Relaxed structures: Li5TaO5

The amount of F in Li5TaO5 was varied, by putting it in place of one O atom (site 2 of 3) in cells of 44, 22 and 11 atoms. In each cell the atoms and the lattice relaxed.

F substituting for O (site 2 of 3) in Li5TaO5 (C2/m), 10% F, spin-polarized, relaxed in PBE (Quantum ESPRESSO):
22
Lattice="4.9259 -2.0172 -0.0592 2.9708 2.0146 5.5438 -1.9548 -4.0362 5.6064" pbc="T T T"
O 3.225 -2.012 0.999
F 1.103 -0.001 1.779
Li 1.456 -2.106 1.89
Li 3.712 -2.009 2.859
Li 1.505 -0.043 3.71
O 1.983 -1.994 3.773
O 4.721 -2.015 4.52
Li 0.186 -2.016 4.816
Li 5.032 -0.006 4.772
O 2.947 -4.046 5.525
Ta 2.972 -2.018 5.562
O 2.979 0.009 5.559
Li 0.937 -4.029 6.286
Li 5.782 -2.027 6.28
O 1.204 -2.025 6.565
O 3.942 -2.021 7.331
Li 4.459 -3.943 7.426
Li 2.137 -2.03 8.287
Li 4.493 -1.976 9.208
O 4.91 -4.07 9.291
O 2.778 -2.027 10.163
Ta 5.87 -4.04 10.944

F substituting for O (site 2 of 3) in Li5TaO5 (C2/m), 20% F, spin-polarized, relaxed in PBE (Quantum ESPRESSO):
11
Lattice="0 -4.0737 0 -4.8435 2.0368 -0.0074 1.8454 0 -5.6966" pbc="T T T"
Li -0.104 -2.037 -4.892
O 0.146 0 -4.702
F -1.969 -2.037 -3.834
Li -1.561 0 -3.718
Li 0.848 0 -2.833
Li -1.364 -2.037 -1.86
O -0.981 0 -1.864
O -3.097 -2.037 -0.905
Li -2.865 0 -0.848
O -0.046 -2.037 -0.069
Ta -0.076 0 -0.14
